Relaxed structures: Zr6IrSn2

In Zr6IrSn2, one Sn atom in 6 was replaced by In, Sb or Pb. All runs used one cell of 27 atoms, in which the atoms and the lattice relaxed.

Zr6IrSn2 (P-62m), relaxed in r2SCAN:
{"group": "P-62m", "cell": {"a": 8.024, "c": 3.553}, "sites": [["Ir", "1a", 0, 0, 0], ["Sn", "2d", "1/3", "2/3", 0.5], ["Zr", "3f", 0, 0.6007, 0], ["Zr", "3g", 0, 0.2505, 0.5]]}

Zr6IrSn2 (P-62m), relaxed in PBEsol:
{"group": "P-62m", "cell": {"a": 7.94, "c": 3.517}, "sites": [["Ir", "1a", 0, 0, 0], ["Sn", "2d", "1/3", "2/3", 0.5], ["Zr", "3f", 0, 0.6012, 0], ["Zr", "3g", 0, 0.2522, 0.5]]}

Zr6IrSn2 (P-62m), relaxed in r2SCAN+SOC:
{"group": "P-62m", "cell": {"a": 8.014, "c": 3.561}, "sites": [["Ir", "1a", 0, 0, 0], ["Sn", "2d", "1/3", "2/3", 0.5], ["Zr", "3f", 0, 0.6011, 0], ["Zr", "3g", 0, 0.2503, 0.5]]}

Zr6IrSn2 (P-62m), relaxed in HSE06:
{"group": "P-62m", "cell": {"a": 8.028, "c": 3.519}, "sites": [["Ir", "1a", 0, 0, 0], ["Sn", "2d", "1/3", "2/3", 0.5], ["Zr", "3f", 0, 0.6017, 0], ["Zr", "3g", 0, 0.2501, 0.5]]}

In substituting for Sn in Zr6IrSn2 (P-62m), 1 in 6, relaxed in r2SCAN:
{"group": "P-6", "cell": {"a": 8.056, "c": 10.589}, "sites": [["In", "1a", 0, 0, 0], ["Ir", "1f", "2/3", "1/3", 0.5], ["Ir", "2i", "2/3", "1/3", 0.1673], ["Sn", "1c", "1/3", "2/3", 0], ["Sn", "2g", 0, 0, 0.3263], ["Sn", "2h", "1/3", "2/3", 0.3378], ["Zr", "3j", 0.4167, 0.3332, 0], ["Zr", "3k", 0.0624, 0.3261, 0.5], ["Zr", "6l", 0.0676, 0.3392, 0.1668], ["Zr", "6l", 0.4154, 0.3329, 0.3334]]}

In substituting for Sn in Zr6IrSn2 (P-62m), 1 in 6, relaxed in PBEsol:
{"group": "P-6", "cell": {"a": 7.965, "c": 10.489}, "sites": [["In", "1a", 0, 0, 0], ["Ir", "1f", "2/3", "1/3", 0.5], ["Ir", "2i", "2/3", "1/3", 0.1673], ["Sn", "1c", "1/3", "2/3", 0], ["Sn", "2g", 0, 0, 0.3273], ["Sn", "2h", "1/3", "2/3", 0.3371], ["Zr", "3j", 0.4146, 0.3331, 0], ["Zr", "3k", 0.0624, 0.3274, 0.5], ["Zr", "6l", 0.0668, 0.3388, 0.1668], ["Zr", "6l", 0.4136, 0.3329, 0.3333]]}

In substituting for Sn in Zr6IrSn2 (P-62m), 1 in 6, relaxed in r2SCAN+SOC:
{"group": "P-6", "cell": {"a": 8.045, "c": 10.614}, "sites": [["In", "1a", 0, 0, 0], ["Ir", "1f", "2/3", "1/3", 0.5], ["Ir", "2i", "2/3", "1/3", 0.1673], ["Sn", "1c", "1/3", "2/3", 0], ["Sn", "2g", 0, 0, 0.3263], ["Sn", "2h", "1/3", "2/3", 0.3379], ["Zr", "3j", 0.4169, 0.3332, 0], ["Zr", "3k", 0.0617, 0.3259, 0.5], ["Zr", "6l", 0.0673, 0.3394, 0.1669], ["Zr", "6l", 0.4156, 0.3329, 0.3334]]}

In substituting for Sn in Zr6IrSn2 (P-62m), 1 in 6, relaxed in HSE06:
{"group": "P-6", "cell": {"a": 8.063, "c": 10.485}, "sites": [["In", "1a", 0, 0, 0], ["Ir", "1f", "2/3", "1/3", 0.5], ["Ir", "2i", "2/3", "1/3", 0.1671], ["Sn", "1c", "1/3", "2/3", 0], ["Sn", "2g", 0, 0, 0.325], ["Sn", "2h", "1/3", "2/3", 0.3392], ["Zr", "3j", 0.4175, 0.3336, 0], ["Zr", "3k", 0.06, 0.3243, 0.5], ["Zr", "6l", 0.0668, 0.3398, 0.167], ["Zr", "6l", 0.416, 0.3328, 0.3333]]}

Sb substituting for Sn in Zr6IrSn2 (P-62m), 1 in 6, relaxed in r2SCAN:
{"group": "P-6", "cell": {"a": 7.989, "c": 10.744}, "sites": [["Ir", "1f", "2/3", "1/3", 0.5], ["Ir", "2i", "2/3", "1/3", 0.166], ["Sb", "1a", 0, 0, 0], ["Sn", "1c", "1/3", "2/3", 0], ["Sn", "2g", 0, 0, 0.3379], ["Sn", "2h", "1/3", "2/3", 0.3305], ["Zr", "3j", 0.4163, 0.3338, 0], ["Zr", "3k", 0.0678, 0.3373, 0.5], ["Zr", "6l", 0.0649, 0.3281, 0.1662], ["Zr", "6l", 0.4167, 0.3334, 0.333]]}

Sb substituting for Sn in Zr6IrSn2 (P-62m), 1 in 6, relaxed in PBEsol:
{"group": "P-6", "cell": {"a": 7.906, "c": 10.628}, "sites": [["Ir", "1f", "2/3", "1/3", 0.5], ["Ir", "2i", "2/3", "1/3", 0.166], ["Sb", "1a", 0, 0, 0], ["Sn", "1c", "1/3", "2/3", 0], ["Sn", "2g", 0, 0, 0.3375], ["Sn", "2h", "1/3", "2/3", 0.3305], ["Zr", "3j", 0.4145, 0.3337, 0], ["Zr", "3k", 0.0677, 0.337, 0.5], ["Zr", "6l", 0.0647, 0.3282, 0.1662], ["Zr", "6l", 0.415, 0.3334, 0.3331]]}

Sb substituting for Sn in Zr6IrSn2 (P-62m), 1 in 6, relaxed in r2SCAN+SOC:
{"group": "P-6", "cell": {"a": 7.977, "c": 10.771}, "sites": [["Ir", "1f", "2/3", "1/3", 0.5], ["Ir", "2i", "2/3", "1/3", 0.1659], ["Sb", "1a", 0, 0, 0], ["Sn", "1c", "1/3", "2/3", 0], ["Sn", "2g", 0, 0, 0.3379], ["Sn", "2h", "1/3", "2/3", 0.3304], ["Zr", "3j", 0.4165, 0.3338, 0], ["Zr", "3k", 0.0677, 0.3375, 0.5], ["Zr", "6l", 0.0647, 0.3281, 0.1663], ["Zr", "6l", 0.417, 0.3334, 0.333]]}

Sb substituting for Sn in Zr6IrSn2 (P-62m), 1 in 6, relaxed in HSE06:
{"group": "P-6", "cell": {"a": 7.986, "c": 10.638}, "sites": [["Ir", "1f", "2/3", "1/3", 0.5], ["Ir", "2i", "2/3", "1/3", 0.1658], ["Sb", "1a", 0, 0, 0], ["Sn", "1c", "1/3", "2/3", 0], ["Sn", "2g", 0, 0, 0.3385], ["Sn", "2h", "1/3", "2/3", 0.3299], ["Zr", "3j", 0.4163, 0.3334, 0], ["Zr", "3k", 0.0674, 0.3381, 0.5], ["Zr", "6l", 0.0641, 0.328, 0.166], ["Zr", "6l", 0.4173, 0.3334, 0.3329]]}

Pb substituting for Sn in Zr6IrSn2 (P-62m), 1 in 6, relaxed in r2SCAN:
{"group": "P-6", "cell": {"a": 8.033, "c": 10.679}, "sites": [["Ir", "1f", "2/3", "1/3", 0.5], ["Ir", "2i", "2/3", "1/3", 0.1678], ["Pb", "1a", 0, 0, 0], ["Sn", "1c", "1/3", "2/3", 0], ["Sn", "2g", 0, 0, 0.3321], ["Sn", "2h", "1/3", "2/3", 0.3359], ["Zr", "3j", 0.4191, 0.335, 0], ["Zr", "3k", 0.0645, 0.331, 0.5], ["Zr", "6l", 0.0672, 0.3374, 0.1685], ["Zr", "6l", 0.4159, 0.3332, 0.3337]]}

Pb substituting for Sn in Zr6IrSn2 (P-62m), 1 in 6, relaxed in PBEsol:
{"group": "P-6", "cell": {"a": 7.951, "c": 10.564}, "sites": [["Ir", "1f", "2/3", "1/3", 0.5], ["Ir", "2i", "2/3", "1/3", 0.1681], ["Pb", "1a", 0, 0, 0], ["Sn", "1c", "1/3", "2/3", 0], ["Sn", "2g", 0, 0, 0.3322], ["Sn", "2h", "1/3", "2/3", 0.3358], ["Zr", "3j", 0.4175, 0.335, 0], ["Zr", "3k", 0.0638, 0.331, 0.5], ["Zr", "6l", 0.0664, 0.3373, 0.1685], ["Zr", "6l", 0.4141, 0.3332, 0.3337]]}

Pb substituting for Sn in Zr6IrSn2 (P-62m), 1 in 6, relaxed in r2SCAN+SOC:
{"group": "P-6", "cell": {"a": 8.019, "c": 10.708}, "sites": [["Ir", "1f", "2/3", "1/3", 0.5], ["Ir", "2i", "2/3", "1/3", 0.1677], ["Pb", "1a", 0, 0, 0], ["Sn", "1c", "1/3", "2/3", 0], ["Sn", "2g", 0, 0, 0.3325], ["Sn", "2h", "1/3", "2/3", 0.3355], ["Zr", "3j", 0.4191, 0.3349, 0], ["Zr", "3k", 0.0643, 0.3315, 0.5], ["Zr", "6l", 0.0666, 0.3369, 0.1684], ["Zr", "6l", 0.4162, 0.3331, 0.3336]]}

Pb substituting for Sn in Zr6IrSn2 (P-62m), 1 in 6, relaxed in HSE06:
{"group": "P-6", "cell": {"a": 8.037, "c": 10.577}, "sites": [["Ir", "1f", "2/3", "1/3", 0.5], ["Ir", "2i", "2/3", "1/3", 0.1678], ["Pb", "1a", 0, 0, 0], ["Sn", "1c", "1/3", "2/3", 0], ["Sn", "2g", 0, 0, 0.3321], ["Sn", "2h", "1/3", "2/3", 0.336], ["Zr", "3j", 0.4195, 0.335, 0], ["Zr", "3k", 0.0632, 0.3309, 0.5], ["Zr", "6l", 0.0661, 0.3374, 0.1686], ["Zr", "6l", 0.4163, 0.3331, 0.3336]]}
